Relaxed structures: C20H16Br2

Hydrostatic pressure was applied to C20H16Br2. The atoms and the lattice relaxed at each pressure.

C20H16Br2 (P-1), relaxed in r2SCAN+D3(BJ)+SOC (our DFT code):
{"group": "P-1", "cell": {"a": 4.274, "b": 7.484, "c": 12.477, "alpha": 95.67, "beta": 98.51, "gamma": 95.92}, "sites": [["Br", "2i", 0.2586, 0.3412, 0.1003], ["C", "2i", 0.1266, 0.5472, 0.1916], ["C", "2i", 0.1396, 0.0061, 0.7243], ["C", "2i", 0.1942, 0.1223, 0.6474], ["C", "2i", 0.319, 0.0385, 0.8282], ["C", "2i", 0.391, 0.6958, 0.2234], ["C", "2i", 0.4253, 0.2737, 0.6716], ["C", "2i", 0.4473, 0.8147, 0.147], ["C", "2i", 0.4676, 0.3913, 0.5852], ["C", "2i", 0.4701, 0.5791, 0.6027], ["C", "2i", 0.4975, 0.3148, 0.4809], ["H", "2i", 0.0466, 0.1071, 0.2957], ["H", "2i", 0.0472, 0.4864, 0.2597], ["H", "2i", 0.0484, 0.1014, 0.5675], ["H", "2i", 0.0723, 0.4143, 0.8622], ["H", "2i", 0.2749, 0.9491, 0.8887], ["H", "2i", 0.3012, 0.7897, 0.067], ["H", "2i", 0.442, 0.643, 0.682], ["H", "2i", 0.4986, 0.8301, 0.5347]]}

C20H16Br2 (P-1), at 1.5 GPa, relaxed in r2SCAN+D3(BJ)+SOC (our DFT code):
{"group": "P-1", "cell": {"a": 4.019, "b": 7.322, "c": 12.297, "alpha": 94.58, "beta": 99.01, "gamma": 95.48}, "sites": [["Br", "2i", 0.2733, 0.3422, 0.0985], ["C", "2i", 0.1189, 0.5485, 0.187], ["C", "2i", 0.1271, 0.9894, 0.7285], ["C", "2i", 0.1835, 0.1076, 0.6492], ["C", "2i", 0.3092, 0.026, 0.835], ["C", "2i", 0.3914, 0.7022, 0.2193], ["C", "2i", 0.4187, 0.2649, 0.6737], ["C", "2i", 0.449, 0.823, 0.1404], ["C", "2i", 0.462, 0.3866, 0.5859], ["C", "2i", 0.463, 0.5777, 0.6032], ["C", "2i", 0.4987, 0.3114, 0.481], ["H", "2i", 0.0322, 0.0847, 0.5676], ["H", "2i", 0.0342, 0.4853, 0.256], ["H", "2i", 0.0652, 0.1275, 0.2914], ["H", "2i", 0.0923, 0.4142, 0.8697], ["H", "2i", 0.2599, 0.9368, 0.8978], ["H", "2i", 0.2973, 0.7955, 0.0588], ["H", "2i", 0.4293, 0.6409, 0.6829], ["H", "2i", 0.4962, 0.8361, 0.5345]]}

C20H16Br2 (P-1), at 3 GPa, relaxed in r2SCAN+D3(BJ)+SOC (our DFT code):
{"group": "P-1", "cell": {"a": 3.886, "b": 7.217, "c": 12.171, "alpha": 84.1, "beta": 81.02, "gamma": 85.05}, "sites": [["Br", "2i", 0.1834, 0.6583, 0.0973], ["C", "2i", 0.018, 0.6912, 0.4805], ["C", "2i", 0.0696, 0.5492, 0.8147], ["C", "2i", 0.1293, 0.384, 0.4142], ["C", "2i", 0.1462, 0.5776, 0.3964], ["C", "2i", 0.1752, 0.2947, 0.2177], ["C", "2i", 0.2616, 0.2602, 0.3259], ["C", "2i", 0.313, 0.1735, 0.1374], ["C", "2i", 0.3876, 0.0186, 0.7303], ["C", "2i", 0.4638, 0.9791, 0.8383], ["C", "2i", 0.4747, 0.0999, 0.3504], ["H", "2i", 0.0391, 0.8405, 0.4646], ["H", "2i", 0.2108, 0.1372, 0.7106], ["H", "2i", 0.2254, 0.4849, 0.7452], ["H", "2i", 0.2303, 0.5864, 0.8728], ["H", "2i", 0.2396, 0.2027, 0.0549], ["H", "2i", 0.264, 0.6408, 0.3164], ["H", "2i", 0.3465, 0.0672, 0.9025], ["H", "2i", 0.4526, 0.9242, 0.567]]}

C20H16Br2 (P-1), at 4.5 GPa, relaxed in HSE06+D3 (VASP):
{"group": "P-1", "cell": {"a": 3.863, "b": 7.146, "c": 12.043, "alpha": 83.72, "beta": 81.16, "gamma": 85.08}, "sites": [["Br", "2i", 0.1847, 0.6592, 0.0968], ["C", "2i", 0.0247, 0.6922, 0.4804], ["C", "2i", 0.0663, 0.5477, 0.8162], ["C", "2i", 0.1322, 0.3831, 0.4144], ["C", "2i", 0.1561, 0.5778, 0.3964], ["C", "2i", 0.1785, 0.2935, 0.2169], ["C", "2i", 0.2657, 0.2583, 0.3259], ["C", "2i", 0.3158, 0.1717, 0.1363], ["C", "2i", 0.3818, 0.0216, 0.7299], ["C", "2i", 0.4591, 0.9816, 0.8388], ["C", "2i", 0.4806, 0.0973, 0.3511], ["H", "2i", 0.0507, 0.8427, 0.4641], ["H", "2i", 0.2036, 0.1409, 0.7095], ["H", "2i", 0.2236, 0.4854, 0.7454], ["H", "2i", 0.2302, 0.5858, 0.8741], ["H", "2i", 0.2411, 0.2011, 0.053], ["H", "2i", 0.2811, 0.6418, 0.3163], ["H", "2i", 0.3403, 0.0698, 0.9033], ["H", "2i", 0.4449, 0.9269, 0.5656]]}

C20H16Br2 (P-1), at 4.5 GPa, relaxed in rVV10 (our DFT code):
{"group": "P-1", "cell": {"a": 3.798, "b": 7.214, "c": 12.071, "alpha": 84.45, "beta": 81.83, "gamma": 85.34}, "sites": [["Br", "2i", 0.1926, 0.6608, 0.0971], ["C", "2i", 0.0236, 0.6919, 0.4802], ["C", "2i", 0.069, 0.5517, 0.817], ["C", "2i", 0.1348, 0.3816, 0.4144], ["C", "2i", 0.1577, 0.576, 0.3963], ["C", "2i", 0.1788, 0.2912, 0.2159], ["C", "2i", 0.2678, 0.256, 0.3258], ["C", "2i", 0.3174, 0.169, 0.1347], ["C", "2i", 0.3806, 0.0261, 0.7303], ["C", "2i", 0.4557, 0.9847, 0.8402], ["C", "2i", 0.481, 0.0934, 0.3513], ["H", "2i", 0.0492, 0.8418, 0.4639], ["H", "2i", 0.2028, 0.1467, 0.7099], ["H", "2i", 0.2296, 0.4876, 0.7469], ["H", "2i", 0.2311, 0.5866, 0.8781], ["H", "2i", 0.2421, 0.1988, 0.0509], ["H", "2i", 0.2834, 0.6385, 0.3162], ["H", "2i", 0.3335, 0.0721, 0.9052], ["H", "2i", 0.4446, 0.9319, 0.5647]]}

C20H16Br2 (P-1), at 4.5 GPa, relaxed in r2SCAN+D3(BJ) (our DFT code):
{"group": "P-1", "cell": {"a": 3.779, "b": 7.162, "c": 12.041, "alpha": 84.59, "beta": 81.85, "gamma": 85.46}, "sites": [["Br", "2i", 0.1903, 0.6584, 0.0972], ["C", "2i", 0.0188, 0.6923, 0.4803], ["C", "2i", 0.0687, 0.5501, 0.8163], ["C", "2i", 0.1349, 0.3822, 0.4144], ["C", "2i", 0.1529, 0.5768, 0.3964], ["C", "2i", 0.1795, 0.2925, 0.2164], ["C", "2i", 0.2682, 0.257, 0.3258], ["C", "2i", 0.318, 0.1711, 0.1351], ["C", "2i", 0.3797, 0.0244, 0.7311], ["C", "2i", 0.4551, 0.9827, 0.8404], ["C", "2i", 0.4817, 0.0944, 0.3506], ["H", "2i", 0.0409, 0.8425, 0.4642], ["H", "2i", 0.2013, 0.1446, 0.7112], ["H", "2i", 0.2281, 0.4859, 0.7465], ["H", "2i", 0.2331, 0.5873, 0.8761], ["H", "2i", 0.2424, 0.2015, 0.0518], ["H", "2i", 0.2758, 0.6397, 0.3164], ["H", "2i", 0.3342, 0.0699, 0.9055], ["H", "2i", 0.4441, 0.9308, 0.5658]]}

C20H16Br2 (P-1), at 4.5 GPa, relaxed in r2SCAN+D3(BJ)+SOC (our DFT code):
{"group": "P-1", "cell": {"a": 3.787, "b": 7.144, "c": 12.051, "alpha": 84.41, "beta": 81.66, "gamma": 85.38}, "sites": [["Br", "2i", 0.1898, 0.6581, 0.0963], ["C", "2i", 0.0189, 0.6928, 0.4801], ["C", "2i", 0.0701, 0.5499, 0.8158], ["C", "2i", 0.1346, 0.3819, 0.4145], ["C", "2i", 0.1527, 0.5771, 0.3963], ["C", "2i", 0.1779, 0.2922, 0.2168], ["C", "2i", 0.2676, 0.2566, 0.3259], ["C", "2i", 0.3161, 0.1706, 0.1355], ["C", "2i", 0.379, 0.025, 0.7312], ["C", "2i", 0.4563, 0.9834, 0.8403], ["C", "2i", 0.482, 0.0938, 0.3505], ["H", "2i", 0.0412, 0.8434, 0.4638], ["H", "2i", 0.1986, 0.1448, 0.7117], ["H", "2i", 0.2272, 0.4847, 0.7458], ["H", "2i", 0.236, 0.5871, 0.8747], ["H", "2i", 0.239, 0.2009, 0.0525], ["H", "2i", 0.2753, 0.6401, 0.3161], ["H", "2i", 0.3351, 0.0705, 0.9055], ["H", "2i", 0.4425, 0.9313, 0.5661]]}
